Relaxed structures: Ga2SeS

Films of Ga2SeS with (100) faces were cut to different thicknesses. Each has the bulk's composition, and bare surfaces. Indices refer to the conventional cell of the ordered crystal (Pmn21). The in-plane lattice was held at the bulk's, and all atoms relaxed.

Ga2SeS (Pmn21), relaxed in PBEsol (GPAW):
{"group": "Pmn2_1", "cell": {"a": 3.761, "b": 9.883, "c": 4.548}, "sites": [["Ga", "2a", 0, 0.6391, 0.0998], ["Ga", "2a", 0, 0.8705, 0.8815], ["S", "2a", 0, 0.0915, 0.0704], ["Se", "2a", 0, 0.3988, 0.9483]]}

The (100) surface of Ga2SeS (Pmn21), 3.7 Å film, relaxed in PBEsol (GPAW):
8
Lattice="9.8841 0 0 0 4.5434 0 0 0 14.87" pbc="T T F"
Se 4.423 0 6.08
S 0.578 0 6.271
Ga 3.678 2.272 7.133
Ga 1.204 2.272 7.159
Ga 6.206 0 7.737
Ga 8.68 0 7.711
S 9.306 2.272 8.599
Se 5.461 2.272 8.79

The (100) surface of Ga2SeS (Pmn21), 5.6 Å film, relaxed in PBEsol (GPAW):
12
Lattice="9.8841 0 0 0 4.5434 0 0 0 16.74" pbc="T T F"
Se 3.952 4.216 6.288
S 0.89 0.478 6.352
Ga 6.205 0.008 6.842
Ga 8.721 4.346 6.835
Ga 1.358 1.594 8.37
Se 5.883 2.096 8.37
S 9.019 2.548 8.37
Ga 3.498 2.927 8.37
Ga 6.205 0.008 9.898
Ga 8.721 4.346 9.905
S 0.89 0.478 10.388
Se 3.952 4.216 10.452

The (100) surface of Ga2SeS (Pmn21), 7.5 Å film, relaxed in PBEsol (GPAW):
16
Lattice="9.8841 0 0 0 4.5434 0 0 0 18.61" pbc="T T F"
Se 4.06 4.276 6.12
S 0.781 0.369 6.288
Ga 6.183 0.016 7.125
Ga 8.662 4.393 7.121
Ga 3.502 2.858 7.991
Ga 1.296 1.64 8.127
Se 5.866 2.138 8.466
S 8.969 2.485 8.497
S 0.915 0.213 10.113
Se 4.018 4.409 10.144
Ga 8.588 3.912 10.483
Ga 6.382 0.586 10.619
Ga 1.222 2.121 11.489
Ga 3.701 2.288 11.485
S 9.103 2.641 12.322
Se 5.824 2.004 12.49
